Computed properties of HfTaO4 (P21/c)

This crystal was modelled from HfZrO4 (R-3m; itself made from ZrO2 by substitution) by replacing Zr by Ta, then relaxing it anew from a structure of space group P21/c.

How was it computed?
VASP relaxed the cell in PBE, with PBE PAW potentials (O, Hf_pv, Ta_pv), a 520 eV cutoff, Gaussian smearing of 0.1 eV. A copy was also relaxed with the machine-learned potential MACE-MPA-0.

Computing times, on virtual CPUs of a shared server
Method | k-points | One run
PBE (VASP) | 7×7×7 | 4.9 min on 2 CPUs
TPSS (VASP) | 7×7×7 | 4 min on 8 CPUs
MACE-MPA-0 | n/a | under 1 s on 1 CPU
One run is the wall time to compute the 12-atom cell from scratch, at fixed geometry with those k-points, plus any analysis of its bands, orbitals and charges, which differs between methods.

Where are the atoms?
The crystal is monoclinic (P21/c). Its primitive cell in extended XYZ format, in Å:
12
Lattice="5.7819 0 -0.1139 0 4.85 0 -2.332 0 5.3478" pbc="T T T"
O -1.086 3.377 4.552
O 0.08 3.898 1.878
O 0.525 1.416 3.495
O 1.691 1.009 0.821
O 1.759 3.841 4.412
O 2.925 3.434 1.739
O 3.37 0.952 3.356
O 4.536 1.473 0.682
Ta 2.891 2.425 -0.057
Ta 1.725 0 2.617
Hf 0 0 0
Hf -1.166 2.425 2.674

What does the calculation predict?
Formation energy (eV/atom): PBE gives −3.003, MACE-MPA-0 gives −3.194
Volume per atom (Å³): PBE gives 12.39, MACE-MPA-0 gives 12.34
Bulk modulus (GPa): MACE-MPA-0 gives 216

It has no band gap in PBE, and the states at the Fermi level are mainly Ta d and Hf d.

What is known of its stability?
At 0 K, MACE-MPA-0 finds no imaginary vibration in a supercell of 24 atoms. In PBE another structure, of space group Cmmm, lies 3 meV/atom lower.